Relaxed structures: HfSe2

Sheets with different numbers of (0001) layers were taken from layered HfSe2, stacked as in the bulk. Each sheet stands free in vacuum, and its atoms and in-plane lattice relaxed.

A sheet of HfSe2 (P63/mmc), 1 layer, relaxed in PBE+D3(BJ) (VASP):
3
Lattice="3.6358 0 0 -1.8179 3.1487 0 0 0 16.3542" pbc="T T F"
Se 1.818 1.05 6.493
Hf 0 2.099 8.177
Se 1.818 1.05 9.861

A sheet of HfSe2 (P63/mmc), 2 layers, relaxed in PBE+D3(BJ) (VASP):
6
Lattice="3.6326 0 0 -1.8163 3.1459 0 0 0 22.7025" pbc="T T F"
Se 1.816 1.049 6.453
Hf 0 2.097 8.137
Se 1.816 1.049 9.817
Se 0 2.097 12.885
Hf 1.816 1.049 14.566
Se 0 2.097 16.25

A sheet of HfSe2 (P63/mmc), 3 layers, relaxed in PBE+D3(BJ) (VASP):
9
Lattice="3.6315 0 0 -1.8157 3.145 0 0 0 29.0508" pbc="T T F"
Se 1.816 1.048 6.419
Hf 0 2.097 8.103
Se 1.816 1.048 9.784
Se 0 2.097 12.845
Hf 1.816 1.048 14.525
Se 0 2.097 16.206
Se 1.816 1.048 19.267
Hf 0 2.097 20.948
Se 1.816 1.048 22.632

A sheet of HfSe2 (P63/mmc), 4 layers, relaxed in PBE+D3(BJ) (VASP):
12
Lattice="3.6313 0 0 -1.8157 3.1448 0 0 0 35.3992" pbc="T T F"
Se 1.816 1.048 6.402
Hf 0 2.097 8.086
Se 1.816 1.048 9.767
Se 0 2.097 12.82
Hf 1.816 1.048 14.499
Se 0 2.097 16.179
Se 1.816 1.048 19.22
Hf 0 2.097 20.9
Se 1.816 1.048 22.579
Se 0 2.097 25.632
Hf 1.816 1.048 27.313
Se 0 2.097 28.997
